Relaxed structures: In3NAs2

In In3NAs2, every As atom was replaced by P or Sb. Each began in the structure of In3NAs2, and the atoms and the lattice relaxed within its symmetry.

In3NP2 (P3m1), relaxed in PBEsol (Quantum ESPRESSO):
{"group": "P3m1", "cell": {"a": 3.937, "c": 9.759}, "sites": [["In", "1a", 0, 0, 0.2206], ["In", "1b", "1/3", "2/3", 0.5812], ["In", "1c", "2/3", "1/3", 0.9431], ["N", "1a", 0, 0, 0.9993], ["P", "1b", "1/3", "2/3", 0.3234], ["P", "1c", "2/3", "1/3", 0.6824]]}

In3NSb2 (P3m1), held on the lattice of In3NAs2, relaxed in r2SCAN (VASP):
{"group": "P3m1", "cell": {"a": 4.054, "c": 10.07}, "sites": [["In", "1a", 0, 0, 0.1987], ["In", "1b", "1/3", "2/3", 0.5798], ["In", "1c", "2/3", "1/3", 0.9633], ["N", "1a", 0, 0, 0.9905], ["Sb", "1b", "1/3", "2/3", 0.32], ["Sb", "1c", "2/3", "1/3", 0.6976]]}

In3NSb2 (P3m1), held on the lattice of In3NAs2, relaxed in PBEsol (Quantum ESPRESSO):
{"group": "P3m1", "cell": {"a": 4.023, "c": 10.085}, "sites": [["In", "1a", 0, 0, 0.1961], ["In", "1b", "1/3", "2/3", 0.579], ["In", "1c", "2/3", "1/3", 0.9653], ["N", "1a", 0, 0, 0.9892], ["Sb", "1b", "1/3", "2/3", 0.3205], ["Sb", "1c", "2/3", "1/3", 0.6999]]}
